Relaxed structures: ScVO4

In ScVO4, every Sc atom was replaced by Al, Y or Lu. Each began in the structure of ScVO4, and the atoms and the lattice relaxed within its symmetry.

AlVO4 (Cmcm), relaxed in r2SCAN+rVV10:
{"group": "Cmcm", "cell": {"a": 5.491, "b": 8.021, "c": 5.795}, "sites": [["Al", "4a", 0, 0, 0], ["O", "8f", 0, 0.2348, 0.5238], ["O", "8g", 0.2286, 0.0177, 0.25], ["V", "4c", 0, 0.359, 0.75]]}

LuVO4 (Cmcm), relaxed in r2SCAN+rVV10:
{"group": "Cmcm", "cell": {"a": 5.759, "b": 8.491, "c": 6.894}, "sites": [["Lu", "4a", 0, 0, 0], ["O", "8f", 0, 0.2544, 0.551], ["O", "8g", 0.2437, 0.0217, 0.25], ["V", "4c", 0, 0.3657, 0.75]]}

AlVO4 (Cmcm), held on the lattice of ScVO4, relaxed in r2SCAN:
{"group": "Cmcm", "cell": {"a": 5.682, "b": 8.43, "c": 6.518}, "sites": [["Al", "4a", 0, 0, 0], ["O", "8f", 0, 0.2169, 0.5513], ["O", "8g", 0.232, 0.0406, 0.25], ["V", "4c", 0, 0.3429, 0.75]]}

AlVO4 (Cmcm), held on the lattice of ScVO4, relaxed in PBEsol:
{"group": "Cmcm", "cell": {"a": 5.661, "b": 8.429, "c": 6.495}, "sites": [["Al", "4a", 0, 0, 0], ["O", "8f", 0, 0.2181, 0.5507], ["O", "8g", 0.231, 0.0398, 0.25], ["V", "4c", 0, 0.3438, 0.75]]}

AlVO4 (Cmcm), held on the lattice of ScVO4, relaxed in r2SCAN+rVV10:
{"group": "Cmcm", "cell": {"a": 5.679, "b": 8.356, "c": 6.487}, "sites": [["Al", "4a", 0, 0, 0], ["O", "8f", 0, 0.2192, 0.5496], ["O", "8g", 0.231, 0.0383, 0.25], ["V", "4c", 0, 0.3453, 0.75]]}
